Relaxed structures: GeBiTe2

Films of GeBiTe2 with (11-20) faces were cut to different thicknesses. Each has the bulk's composition, and bare surfaces. Indices refer to the conventional cell of the ordered crystal (R-3m). The in-plane lattice was held at the bulk's, and all atoms relaxed.

The (11-20) surface of GeBiTe2 (R-3m), 4.1 Å film, relaxed in PBEsol (GPAW):
8
Lattice="8.0418 -0.006 0 -2.1244 6.8457 0 0 0 15.0705" pbc="T T F"
Te 1.235 1.501 6.416
Te 4.682 5.339 6.416
Ge -1.062 3.423 6.761
Bi 4.021 -0.003 7.123
Bi 2.959 3.42 7.947
Ge 0 0 8.31
Te 5.744 1.916 8.654
Te 0.173 4.923 8.654

The (11-20) surface of GeBiTe2 (R-3m), 6.2 Å film, relaxed in PBEsol (GPAW):
12
Lattice="8.0418 -0.006 0 -2.1244 6.8457 0 0 0 17.1411" pbc="T T F"
Bi 4.021 -0.003 6.36
Te 1.305 1.723 6.524
Te 4.612 5.117 6.524
Ge -1.062 3.423 6.97
Ge 0 0 8.571
Te 5.5 1.557 8.571
Bi 2.959 3.42 8.571
Te 0.417 5.283 8.571
Ge -1.062 3.423 10.171
Te 1.305 1.723 10.617
Te 4.612 5.117 10.617
Bi 4.021 -0.003 10.781

The (11-20) surface of GeBiTe2 (R-3m), 8.3 Å film, relaxed in PBEsol (GPAW):
16
Lattice="8.0418 -0.006 0 -2.1244 6.8457 0 0 0 19.2116" pbc="T T F"
Te 1.352 1.689 6.415
Te 4.565 5.151 6.415
Ge -1.062 3.423 6.755
Bi 4.021 -0.003 7.068
Ge 0 0 8.176
Bi 2.959 3.42 8.312
Te 5.805 1.851 8.647
Te 0.112 4.989 8.647
Te 1.174 1.566 10.565
Te 4.743 5.274 10.565
Bi 4.021 -0.003 10.9
Ge -1.062 3.423 11.035
Bi 2.959 3.42 12.144
Ge 0 0 12.456
Te 5.627 1.728 12.797
Te 0.29 5.112 12.797
